Trigonal Pb6S5Se from first principles

The starting structure is that of PbS (R3m), with 1/6 of the S replaced by Se in one ordered arrangement.

GPAW relaxed the cell in PBEsol, with GPAW's PBE PAW data sets, plane waves to 550 eV, Gaussian smearing of 0.02 eV. That geometry also served for the hybrid HSE06@PBE (GPAW) and the hybrid HSE06 (VASP). A copy was also relaxed with the machine-learned potential PET-OMat-S.

Computing times, on virtual CPUs of a shared server
Method | k-points | One run
PBEsol (GPAW) | 7×7×1 | 5 min on 2 CPUs
HSE06@PBE (GPAW) | 4×4×1 | 3.5 min on 4 CPUs
HSE06 (VASP) | 4×4×1 | not given
PET-OMat-S | n/a | under 1 s on 1 CPU
One run is the wall time to compute the 12-atom cell from scratch, at fixed geometry with those k-points, plus any analysis of its bands, orbitals and charges, which differs between methods.

Spin-orbit coupling is left out of the properties listed below, though the crystal holds Pb. The formation energy's elemental references include the S8 molecule.

The crystal is trigonal, P-3m1 (No. 164), with a = 4.189 Å, c = 20.543 Å. Its sites are S 2d (2/3, 1/3, 0.3353), 1b (0, 0, 1/2), 2d (1/3, 2/3, 0.1707); Se 1a (0, 0, 0); Pb 2c (0, 0, 0.2531), 2d (1/3, 2/3, 0.4177), 2d (2/3, 1/3, 0.0887).

Band gap (eV): PBEsol gives 0.11, HSE06@PBE gives 0.60, HSE06 gives 0.73
Formation energy (eV/atom): PBEsol gives −0.551, PET-OMat-S gives −0.554
Volume per atom (Å³): PBEsol gives 26.02, PET-OMat-S gives 27.53
Bulk modulus (GPa): PBEsol gives 59, PET-OMat-S gives 48
Shear modulus (GPa): PBEsol gives 33, PET-OMat-S gives 26
Debye temperature from elasticity (K): PBEsol gives 227, PET-OMat-S gives 204
Highest TO phonon at Γ (cm⁻¹): PBEsol gives 231, PET-OMat-S gives 223

The PBEsol gap is so narrow that the bands may be crossed or inverted.

The polar vibrations of monochalcogenides of Ge, Sn or Pb are sensitive to the pseudopotential, the basis and, with a narrow gap or none, the k-mesh. Under one functional, two programs can differ on them by tens of cm⁻¹, and even on whether the cell is stable, so a difference between methods needn't come from the functional. At 0 K, PBEsol finds no imaginary vibration at the zone centre.